Relaxed structures: Ti4MoN4

Films of Ti4MoN4 were cut with (001), (100) or (101) faces. Each has the bulk's composition, and bare surfaces. Indices refer to the conventional cell of the ordered crystal (I4/m). The in-plane lattice was held at the bulk's, and all atoms relaxed.

The (001) surface of Ti4MoN4 (I4/m), 8.4 Å film, relaxed in r2SCAN:
36
Lattice="6.6426 0 0 0 6.6426 0 0 0 19.3163" pbc="T T F"
N 4.036 1.283 6.418
N 1.283 2.607 6.418
N 5.36 4.036 6.418
N 2.607 5.36 6.418
Ti 2.096 0.736 6.593
Ti 5.907 2.096 6.593
Mo 3.321 3.321 6.567
Ti 0.736 4.547 6.593
Ti 4.547 5.907 6.593
Mo 0 0 8.595
N 2.03 0.661 8.588
Ti 3.997 1.338 8.624
N 5.982 2.03 8.588
Ti 1.338 2.645 8.624
Ti 5.305 3.997 8.624
N 0.661 4.612 8.588
Ti 2.645 5.305 8.624
N 4.612 5.982 8.588
Ti 1.983 0.676 10.693
N 3.982 1.291 10.729
Ti 5.967 1.983 10.693
N 1.291 2.661 10.729
Mo 3.321 3.321 10.721
N 5.352 3.982 10.729
Ti 0.676 4.659 10.693
N 2.661 5.352 10.729
Ti 4.659 5.967 10.693
Mo 0 0 12.749
Ti 4.057 1.225 12.723
Ti 1.225 2.586 12.723
Ti 5.417 4.057 12.723
Ti 2.586 5.417 12.723
N 2.039 0.715 12.898
N 5.928 2.039 12.898
N 0.715 4.604 12.898
N 4.604 5.928 12.898

The (001) surface of Ti4MoN4 (I4/m), 8.4 Å film, relaxed in PBEsol:
36
Lattice="6.6017 0 0 0 6.6017 0 0 0 19.3163" pbc="T T F"
N 4.009 1.285 6.433
N 1.285 2.592 6.433
N 5.317 4.009 6.433
N 2.592 5.317 6.433
Ti 2.086 0.729 6.613
Ti 5.872 2.086 6.613
Mo 3.301 3.301 6.567
Ti 0.729 4.516 6.613
Ti 4.516 5.872 6.613
Mo 0 0 8.589
N 2.014 0.658 8.6
Ti 3.983 1.313 8.629
N 5.943 2.014 8.6
Ti 1.313 2.619 8.629
Ti 5.289 3.983 8.629
N 0.658 4.588 8.6
Ti 2.619 5.289 8.629
N 4.588 5.943 8.6
Ti 1.988 0.682 10.687
N 3.959 1.287 10.716
Ti 5.919 1.988 10.687
N 1.287 2.643 10.716
Mo 3.301 3.301 10.728
N 5.314 3.959 10.716
Ti 0.682 4.614 10.687
N 2.643 5.314 10.716
Ti 4.614 5.919 10.687
Mo 0 0 12.749
Ti 4.03 1.215 12.704
Ti 1.215 2.571 12.704
Ti 5.387 4.03 12.704
Ti 2.571 5.387 12.704
N 2.016 0.708 12.883
N 5.893 2.016 12.883
N 0.708 4.586 12.883
N 4.586 5.893 12.883

The (101) surface of Ti4MoN4 (I4/m), 10.7 Å film, relaxed in r2SCAN:
27
Lattice="5.1528 -0.0001 0 -0.8711 5.0786 0 0 0 22.9135" pbc="T T F"
Ti 1.74 1.323 6.676
N 2.637 3.018 6.816
Ti 3.427 4.758 7.3
N 0.058 1.658 7.45
Mo 0.915 3.629 7.849
N 2.665 0.457 8.233
Ti 3.644 2.261 8.52
N 4.293 4.184 8.984
Ti 0.937 0.917 9.315
Ti 2.59 4.821 10.046
N 4.372 1.55 10.364
Ti -0.02 3.438 10.761
N 1.751 0.215 11.108
Mo 2.613 2.141 11.457
N 3.475 4.067 11.805
Ti 0.093 0.845 12.153
N 0.854 2.733 12.549
Ti 1.765 4.539 12.868
Ti 4.29 3.365 13.598
N 0.934 0.099 13.93
Ti 1.582 2.022 14.394
N 2.561 3.825 14.68
Mo 4.311 0.654 15.064
N 0.015 2.625 15.463
Ti 0.928 4.603 15.614
N 2.589 1.264 16.098
Ti 3.486 2.959 16.237

The (101) surface of Ti4MoN4 (I4/m), 10.7 Å film, relaxed in PBEsol:
27
Lattice="5.1209 0 0 -0.8656 5.0472 0 0 0 22.9135" pbc="T T F"
Ti 1.737 1.31 6.696
N 2.607 3.007 6.837
Ti 3.4 4.749 7.329
N 0.053 1.661 7.466
Mo 0.903 3.596 7.877
N 2.636 0.442 8.257
Ti 3.607 2.25 8.542
N 4.271 4.156 8.998
Ti 0.921 0.909 9.326
Ti 2.58 4.797 10.056
N 4.336 1.544 10.377
Ti -0.027 3.419 10.769
N 1.744 0.222 11.108
Mo 2.597 2.128 11.457
N 3.45 4.034 11.805
Ti 0.1 0.837 12.145
N 0.858 2.712 12.537
Ti 1.749 4.506 12.858
Ti 4.273 3.347 13.587
N 0.922 0.1 13.916
Ti 1.587 2.006 14.371
N 2.557 3.814 14.656
Mo 4.291 0.66 15.036
N 0.02 2.595 15.447
Ti 0.928 4.554 15.584
N 2.587 1.249 16.077
Ti 3.457 2.946 16.217
